Computed properties of Ag2B (Pnnm)

Ag2B was derived from Pt2B (Pnnm) by replacing Pt by Ag.

How was it computed?
Our DFT code relaxed the cell in r2SCAN, with our DFT code's soft PAW datasets, plane waves to 500 eV, Gaussian smearing of 0.1 eV. A copy was also relaxed with the hybrid HSE06 (our DFT code).

Computing times, on virtual CPUs of a shared AMD EPYC server
Method | k-points | One run
r2SCAN (our DFT code) | 8×6×11 | 61 s on 1 CPU
r2SCAN+SOC (our DFT code) | 8×6×11 | 2 min on 2 CPUs
HSE06 (our DFT code) | 7×5×9 | 52 s on 4 CPUs
One run is the wall time to compute the 6-atom cell from scratch, at fixed geometry with those k-points, plus any analysis of its bands, orbitals and charges, which differs between methods.

A machine-learned potential finds that this structure, once disturbed, distorts and gains at least 75 meV per atom. The plasma energy is the unscreened one, from the bands' slopes on the Fermi surface, which was sampled on a fine grid of its own, and not on the k-mesh. It is not the plasmon's energy, which is shifted by transitions between bands. Among metals that have been measured, Drude fits to optical data mostly come within 10% of such values for simple and noble metals. They are up to about 40% lower for transition metals and their compounds, and lower still for strongly correlated ones. The mean over directions is a root mean square. The product ρλ of resistivity and mean free path follows from the Fermi surface alone, which was sampled on a fine grid of its own, and not on the k-mesh. It assumes one mean free path λ for all electrons, and gives neither ρ nor λ by itself. The smaller it is, the less resistivity a thin film's or wire's surfaces add. As a guide to real films it is rough: among metals that have been measured, fits to resistivity against thickness match it for some, and are larger for most, at times tenfold. The mean over directions is a harmonic one. HSE06 tends to make a metal's bands too wide and its moments too large, so a GGA is often nearer to measurement.

Where are the atoms?
The crystal is orthorhombic (Pnnm). Its primitive cell in POSCAR format:
Ag2B
1.0
4.6744 0 0
0 5.3429 0
0 0 3.6624
B Ag
2 4
Direct
0 0 0
0.5 0.5 0.5
0.3691 0.2652 0
0.6309 0.7348 0
0.8691 0.2348 0.5
0.1309 0.7652 0.5

What does the calculation predict?
Formation energy (eV/atom): r2SCAN gives 0.824, HSE06 gives 0.916
Volume per atom (Å³): r2SCAN gives 15.24, HSE06 gives 15.66
Drude plasma energy (mean over directions), in eV: r2SCAN gives 6.55
Resistivity times mean free path, ρλ (mean over directions), in 10⁻¹⁶ Ω m²: r2SCAN gives 10.00

It has no band gap in r2SCAN, and the states at the Fermi level are mainly B p and Ag d. It has none in HSE06 either. PBEsol in the program VASP has no result, as it relaxes the crystal to another structure. SG4 in the program VASP has no result, as it relaxes the crystal to another structure.

What is known of its stability?
At 0 K, PBEsol in our DFT code finds it unstable, with imaginary vibration at the zone centre (down to 97i cm⁻¹). In r2SCAN it is unstable against its elements.